Relaxed structures: ZrNCl

In ZrNCl, one Cl atom in 8 was replaced by S or Br. All runs used one cell of 24 atoms, in which the atoms and the lattice relaxed.

S substituting for Cl in ZrNCl (R-3m), 1 in 8, spin-polarized, relaxed in r2SCAN+D3(BJ) (VASP):
{"group": "R3m", "cell": {"a": 7.206, "c": 27.507}, "sites": [["Cl", "3a", 0, 0, 0.8865], ["Cl", "9b", 0, 0.5, 0.887], ["Cl", "9b", 0.0011, 0.5005, 0.1135], ["N", "3a", 0, 0, 0.3014], ["N", "3a", 0, 0, 0.6982], ["N", "9b", 0.1675, 0.335, 0.6356], ["N", "9b", 0.1696, 0.3391, 0.0306], ["S", "3a", 0, 0, 0.1099], ["Zr", "3a", 0, 0, 0.3825], ["Zr", "3a", 0, 0, 0.6199], ["Zr", "9b", 0.0004, 0.5002, 0.6185], ["Zr", "9b", 0.1683, 0.3367, 0.7153]]}

S substituting for Cl in ZrNCl (R-3m), 1 in 8, spin-polarized, relaxed in PBE+D3(BJ) (VASP):
{"group": "R3m", "cell": {"a": 7.199, "c": 27.425}, "sites": [["Cl", "3a", 0, 0, 0.1138], ["Cl", "9b", 0.1668, 0.3336, 0.4468], ["Cl", "9b", 0.1673, 0.3345, 0.2195], ["N", "3a", 0, 0, 0.3016], ["N", "3a", 0, 0, 0.6987], ["N", "9b", 0.0015, 0.5008, 0.6979], ["N", "9b", 0.0053, 0.5027, 0.3025], ["S", "3a", 0, 0, 0.8896], ["Zr", "3a", 0, 0, 0.3802], ["Zr", "3a", 0, 0, 0.6175], ["Zr", "9b", 0.0034, 0.5017, 0.6179], ["Zr", "9b", 0.1668, 0.3337, 0.7149]]}

Br substituting for Cl in ZrNCl (R-3m), 1 in 8, relaxed in r2SCAN+D3(BJ) (VASP):
{"group": "R3m", "cell": {"a": 7.217, "c": 27.869}, "sites": [["Br", "3a", 0, 0, 0.1176], ["Cl", "3a", 0, 0, 0.8881], ["Cl", "9b", 0.1668, 0.3335, 0.4445], ["Cl", "9b", 0.1672, 0.3343, 0.2217], ["N", "3a", 0, 0, 0.3024], ["N", "3a", 0, 0, 0.697], ["N", "9b", 0.0004, 0.5002, 0.6972], ["N", "9b", 0.1667, 0.3334, 0.6356], ["Zr", "3a", 0, 0, 0.3801], ["Zr", "3a", 0, 0, 0.6193], ["Zr", "9b", 0.0002, 0.5001, 0.6195], ["Zr", "9b", 0.0009, 0.5004, 0.3801]]}
